Trigonal TiPt2S6 from first principles

This crystal was modelled from TiPt2Se6 (R-3; itself made from PtSe2 by substitution) by replacing Se by S.

Structure relaxed by HSE06+D3 in the program VASP. Also run on that structure: MS-B86bl (VASP). Relaxed separately: r2SCAN+D3(BJ) (VASP) and rev-vdW-DF2 (VASP).

Computing times, on virtual CPUs of a shared AMD EPYC server
Method | k-points | One run
HSE06+D3 (VASP) | 3×3×3 | not given
rev-vdW-DF2 (VASP) | 7×7×7 | not given
r2SCAN+D3(BJ) (VASP) | 7×7×7 | not given
MS-B86bl (VASP) | 7×7×7 | not given
PBEsol+DMFT (w2dynamics) | 8×8×8 | 13 min on 8 CPUs
One run is the wall time to compute the 9-atom cell from scratch, at fixed geometry with those k-points, plus any analysis of its bands, orbitals and charges, which differs between methods. Semilocal runs correct the energies, forces and stresses of HSE06+D3 (VASP) for a coarse k-mesh, and a single run's time leaves them out. DMFT's k-points and times are for primitive cells, which can have fewer atoms, and one run covers its bands and all the iterations of its loop.

A machine-learned potential finds that this structure, once disturbed, distorts and gains at least 15 meV per atom. Spin-orbit coupling is left out of the properties listed below, though the crystal holds Pt. The formation energy's elemental references include the S8 molecule. HSE06+D3 (VASP): In tests on layered crystals, this functional mostly had a layer's own lattice within 1%, but put the layers 2 to 3% too far apart. MS-B86bl is a meta-GGA “made simple”, meant for molecules on metals. MS-B86bl typically makes a semiconductor's gap 0.8 eV too narrow. The HSE06+D3 k-mesh is coarse, which can put its gap about 0.05 eV off.

data_TiPt2S6
_symmetry_space_group_name_H-M 'R-3'
_symmetry_Int_Tables_number 148
_cell_length_a 5.972
_cell_length_b 5.972
_cell_length_c 17.069
_cell_angle_alpha 90
_cell_angle_beta 90
_cell_angle_gamma 120
loop_
_atom_site_label
_atom_site_fract_x
_atom_site_fract_y
_atom_site_fract_z
Ti1 0 0 0.5
S1 0.3323 0.0057 0.2444
Pt1 0 0 0.1663

Ti has 6 S at 2.42 Å; Pt has 6 S at 2.38 Å.

Property | HSE06+D3 | r2SCAN+D3(BJ) | MS-B86bl | rev-vdW-DF2
Band gap (eV) | 1.85 | 1.05 | 1.21 | 0.67
Formation energy (eV/atom) | n/a | −0.795 | n/a | −0.737
Volume per atom (Å³) | 19.53 | 19.24 | n/a | 19.08
Harmonic-mean electron mass (m_e) | n/a | 1.437 | n/a | 1.470
Harmonic-mean hole mass (m_e) | n/a | n/a | n/a | 0.90

In HSE06+D3 the gap is indirect. The tight-binding model GFN1-xTB has no result, as it relaxes the crystal to another structure. Dynamical mean-field theory (PBEsol+DMFT in w2dynamics; U = 3.7 eV and J = 0.57 eV on Ti d; a static U of 3 eV on S p) describes the paramagnet at 600 K. Such results depend on U and J, and a gap is typically 0.6 eV off. The paramagnet is an insulator, whose states are 4% Ti d just below the gap and 69% just above. It has a gap of about 1.0 eV and no large unscreened d moment.